Relaxed structures: WNi3Zn2

Films of WNi3Zn2 with (110) faces were cut to different thicknesses. Each has the bulk's composition, and bare surfaces. The in-plane lattice was held at the bulk's, and all atoms relaxed.

WNi3Zn2 (P4/mmm), relaxed in PBEsol:
{"group": "P4/mmm", "cell": {"a": 2.657, "c": 10.186}, "sites": [["Ni", "1d", 0.5, 0.5, 0.5], ["Ni", "2h", 0.5, 0.5, 0.1765], ["W", "1a", 0, 0, 0], ["Zn", "2g", 0, 0, 0.3402]]}

The (110) surface of WNi3Zn2 (P4/mmm), 3.8 Å film, relaxed in r2SCAN:
12
Lattice="10.1729 0 0 0 3.7746 0 0 0 14.8785" pbc="T T F"
Zn 3.509 1.887 6.298
Zn 6.664 1.887 6.298
W 0 1.887 6.638
Ni 1.938 0 6.674
Ni 5.086 0 6.684
Ni 8.234 0 6.674
W 0 0 8.241
Ni 1.938 1.887 8.204
Ni 5.086 1.887 8.194
Ni 8.234 1.887 8.204
Zn 3.509 0 8.581
Zn 6.664 0 8.581

The (110) surface of WNi3Zn2 (P4/mmm), 3.8 Å film, relaxed in PBEsol:
12
Lattice="10.186 0 0 0 3.757 0 0 0 14.8785" pbc="T T F"
Zn 3.491 1.878 6.325
Zn 6.695 1.878 6.325
W 0 1.878 6.622
Ni 1.889 0 6.655
Ni 5.093 0 6.692
Ni 8.297 0 6.655
Ni 1.889 1.878 8.223
Ni 5.093 1.878 8.187
Ni 8.297 1.878 8.223
W 0 0 8.257
Zn 3.491 0 8.554
Zn 6.695 0 8.554

The (110) surface of WNi3Zn2 (P4/mmm), 5.6 Å film, relaxed in r2SCAN:
18
Lattice="10.1729 0 0 0 3.7746 0 0 0 16.757" pbc="T T F"
Zn 3.434 1.887 6.414
Zn 6.739 1.887 6.414
Ni 1.779 0 6.588
Ni 5.086 0 6.629
Ni 8.394 0 6.588
W 0 1.887 6.564
W 0 0 8.378
Zn 3.441 0 8.378
Zn 6.732 0 8.378
Ni 1.771 1.887 8.378
Ni 5.086 1.887 8.378
Ni 8.402 1.887 8.378
Ni 5.086 0 10.128
Ni 1.779 0 10.169
Ni 8.394 0 10.169
W 0 1.887 10.193
Zn 3.434 1.887 10.343
Zn 6.739 1.887 10.343

The (110) surface of WNi3Zn2 (P4/mmm), 5.6 Å film, relaxed in PBEsol:
18
Lattice="10.186 0 0 0 3.757 0 0 0 16.757" pbc="T T F"
Zn 3.439 1.878 6.421
Zn 6.747 1.878 6.421
Ni 1.775 0 6.591
Ni 5.093 0 6.644
Ni 8.411 0 6.591
W 0 1.878 6.567
W 0 0 8.378
Zn 3.439 0 8.378
Zn 6.747 0 8.378
Ni 1.764 1.878 8.378
Ni 5.093 1.878 8.378
Ni 8.422 1.878 8.378
Ni 5.093 0 10.113
Ni 1.775 0 10.166
Ni 8.411 0 10.166
W 0 1.878 10.19
Zn 3.439 1.878 10.336
Zn 6.747 1.878 10.336

The (110) surface of WNi3Zn2 (P4/mmm), 7.5 Å film, relaxed in r2SCAN:
24
Lattice="10.1729 0 0 0 3.7746 0 0 0 18.6354" pbc="T T F"
Zn 3.433 1.887 6.369
Zn 6.74 1.887 6.369
Ni 1.815 0 6.615
Ni 5.086 0 6.577
Ni 8.358 0 6.615
W 0 1.887 6.595
W 0 0 8.34
Ni 5.086 1.887 8.315
Zn 3.49 0 8.388
Zn 6.683 0 8.388
Ni 1.822 1.887 8.39
Ni 8.351 1.887 8.39
Ni 1.822 0 10.245
Ni 8.351 0 10.245
Zn 3.49 1.887 10.248
Zn 6.683 1.887 10.248
Ni 5.086 0 10.321
W 0 1.887 10.295
W 0 0 12.04
Ni 1.815 1.887 12.021
Ni 8.358 1.887 12.021
Ni 5.086 1.887 12.058
Zn 3.433 0 12.267
Zn 6.74 0 12.267

The (110) surface of WNi3Zn2 (P4/mmm), 7.5 Å film, relaxed in PBEsol:
24
Lattice="10.186 0 0 0 3.757 0 0 0 18.6354" pbc="T T F"
Zn 3.438 1.878 6.384
Zn 6.748 1.878 6.384
Ni 1.808 0 6.62
Ni 5.093 0 6.601
Ni 8.378 0 6.62
W 0 1.878 6.595
W 0 0 8.345
Ni 5.093 1.878 8.325
Zn 3.483 0 8.394
Zn 6.703 0 8.394
Ni 1.81 1.878 8.391
Ni 8.376 1.878 8.391
Ni 1.81 0 10.245
Ni 8.376 0 10.245
Zn 3.483 1.878 10.242
Zn 6.703 1.878 10.242
Ni 5.093 0 10.311
W 0 1.878 10.29
W 0 0 12.04
Ni 1.808 1.878 12.015
Ni 5.093 1.878 12.034
Ni 8.378 1.878 12.015
Zn 3.438 0 12.252
Zn 6.748 0 12.252
